Relaxed structures: WPt6Ni

One point defect at a time was put into WPt6Ni: Ni vacancy; Pt vacancy (next to 8 Pt and 4 W). The perfect cell has 32 atoms. Its lattice was held, and the atoms relaxed.

A neutral Ni vacancy in WPt6Ni (P4/mmm), 32-atom cell, spin-polarized, relaxed in PBEsol:
{"group": "I4/mmm", "cell": {"a": 7.77, "c": 15.382}, "sites": [["Ni", "2b", 0, 0, 0.5], ["Ni", "4c", 0, 0.5, 0], ["Pt", "8f", 0.25, 0.25, 0.25], ["Pt", "8h", 0.2469, 0.2469, 0.5], ["Pt", "16n", 0, 0.2483, 0.1234], ["Pt", "16n", 0, 0.2513, 0.3739], ["W", "4d", 0, 0.5, 0.25], ["W", "4e", 0, 0, 0.2475]]}

A neutral Ni vacancy in WPt6Ni (P4/mmm), 32-atom cell, spin-polarized, relaxed in r2SCAN (doubtful):
{"group": "I4/mmm", "cell": {"a": 7.843, "c": 15.403}, "sites": [["Ni", "2b", 0, 0, 0.5], ["Ni", "4c", 0, 0.5, 0], ["Pt", "8f", 0.25, 0.25, 0.25], ["Pt", "8h", 0.247, 0.247, 0.5], ["Pt", "16n", 0, 0.2482, 0.1241], ["Pt", "16n", 0, 0.2514, 0.3731], ["W", "4d", 0, 0.5, 0.25], ["W", "4e", 0, 0, 0.2473]]}

A neutral Pt vacancy (next to 8 Pt and 4 W) in WPt6Ni (P4/mmm), 32-atom cell, spin-polarized, relaxed in PBEsol:
{"group": "I4/mmm", "cell": {"a": 7.77, "c": 15.382}, "sites": [["Ni", "8f", 0.25, 0.25, 0.25], ["Pt", "2a", 0, 0, 0], ["Pt", "4c", 0, 0.5, 0], ["Pt", "4d", 0, 0.5, 0.25], ["Pt", "4e", 0, 0, 0.2511], ["Pt", "16n", 0, 0.2435, 0.3799], ["Pt", "16n", 0, 0.2514, 0.1249], ["W", "8h", 0.2468, 0.2468, 0.5]]}

A neutral Pt vacancy (next to 8 Pt and 4 W) in WPt6Ni (P4/mmm), 32-atom cell, spin-polarized, relaxed in r2SCAN (doubtful):
{"group": "I4/mmm", "cell": {"a": 7.843, "c": 15.403}, "sites": [["Ni", "8f", 0.25, 0.25, 0.25], ["Pt", "2b", 0, 0, 0.5], ["Pt", "4c", 0, 0.5, 0], ["Pt", "4d", 0, 0.5, 0.25], ["Pt", "4e", 0, 0, 0.2481], ["Pt", "16n", 0, 0.2429, 0.1188], ["Pt", "16n", 0, 0.2513, 0.3755], ["W", "8h", 0.2476, 0.2476, 0]]}
